Relaxed structures: ZnGeO3

In ZnGeO3, every Ge atom was replaced by Si or Sn. Each began in the structure of ZnGeO3, and the atoms and the lattice relaxed within its symmetry.

ZnGeO3 (Amm2), relaxed in HSE06 (our DFT code):
{"group": "Amm2", "cell": {"a": 3.008, "b": 5.569, "c": 8.568}, "sites": [["Ge", "2b", 0.5, 0, 0.6329], ["O", "2a", 0, 0, 0.7499], ["O", "4e", 0.5, 0.2365, 0.0285], ["Zn", "2a", 0, 0, 0.9991]]}

ZnGeO3 (Amm2), relaxed in revTPSS (VASP):
{"group": "Amm2", "cell": {"a": 3.04, "b": 5.628, "c": 8.61}, "sites": [["Ge", "2b", 0.5, 0, 0.6327], ["O", "2a", 0, 0, 0.7542], ["O", "4e", 0.5, 0.2336, 0.0256], ["Zn", "2a", 0, 0, 0.0009]]}

ZnSiO3 (Amm2), relaxed in revTPSS (VASP):
{"group": "Amm2", "cell": {"a": 2.893, "b": 5.459, "c": 8.362}, "sites": [["O", "2a", 0, 0, 0.7425], ["O", "4e", 0.5, 0.2486, 0.0318], ["Si", "2b", 0.5, 0, 0.6328], ["Zn", "2a", 0, 0, 0.0001]]}

ZnSnO3 (Amm2), relaxed in revTPSS (VASP):
{"group": "Amm2", "cell": {"a": 3.213, "b": 5.895, "c": 8.943}, "sites": [["O", "2a", 0, 0, 0.7653], ["O", "4e", 0.5, 0.2169, 0.0212], ["Sn", "2b", 0.5, 0, 0.6331], ["Zn", "2a", 0, 0, 0.9982]]}

ZnSiO3 (Amm2), held on the lattice of ZnGeO3, relaxed in HSE06 (our DFT code):
{"group": "Amm2", "cell": {"a": 3.008, "b": 5.569, "c": 8.571}, "sites": [["O", "2a", 0, 0, 0.7312], ["O", "4e", 0.5, 0.2468, 0.0368], ["Si", "2b", 0.5, 0, 0.6299], ["Zn", "2a", 0, 0, 0.0042]]}

ZnSiO3 (Amm2), held on the lattice of ZnGeO3, relaxed in revTPSS (VASP):
{"group": "Amm2", "cell": {"a": 3.04, "b": 5.628, "c": 8.608}, "sites": [["O", "2a", 0, 0, 0.7323], ["O", "4e", 0.5, 0.2461, 0.0366], ["Si", "2b", 0.5, 0, 0.6299], ["Zn", "2a", 0, 0, 0.0035]]}
